Relaxed structures: MoSSe

The amount of V in MoSSe was varied, by putting it in place of one Mo atom (site 3 of 4) in cells of 36 and 12 atoms. In each cell the atoms and the lattice relaxed.

V substituting for Mo (site 3 of 4) in MoSSe (P3m1), 8.33% V, relaxed in PBE+D3(BJ) (VASP):
{"group": "P31m", "cell": {"a": 5.569, "c": 24.54}, "sites": [["Mo", "1a", 0, 0, 0.373], ["Mo", "2b", "1/3", "2/3", 0.373], ["Mo", "2b", "1/3", "2/3", 0.8743], ["Mo", "3c", 0, 0.6666, 0.6349], ["Mo", "3c", 0, 0.6666, 0.1229], ["S", "1a", 0, 0, 0.185], ["S", "1a", 0, 0, 0.6969], ["S", "2b", "1/3", "2/3", 0.185], ["S", "2b", "1/3", "2/3", 0.6971], ["S", "3c", 0, 0.6736, 0.9356], ["S", "3c", 0, 0.6737, 0.8131], ["Se", "1a", 0, 0, 0.0532], ["Se", "1a", 0, 0, 0.5652], ["Se", "2b", "1/3", "2/3", 0.053], ["Se", "2b", "1/3", "2/3", 0.5652], ["Se", "3c", 0, 0.6667, 0.4421], ["Se", "3c", 0, 0.6667, 0.3038], ["V", "1a", 0, 0, 0.8744]]}

V substituting for Mo (site 3 of 4) in MoSSe (P3m1), 25% V, spin-polarized, relaxed in PBE+D3(BJ) (VASP):
12
Lattice="3.2138 0 0 -1.6069 2.7832 0 0 0 24.4948" pbc="T T T"
Se 1.607 0.928 1.282
Mo 0 1.855 2.996
S 1.607 0.928 4.52
Se 0 1.855 7.439
Mo 1.607 0.928 9.138
Se 0 1.855 10.837
Se 1.607 0.928 13.857
Mo 0 1.855 15.57
S 1.607 0.928 17.094
S 0 1.855 19.951
V 1.607 0.928 21.41
S 0 1.855 22.875
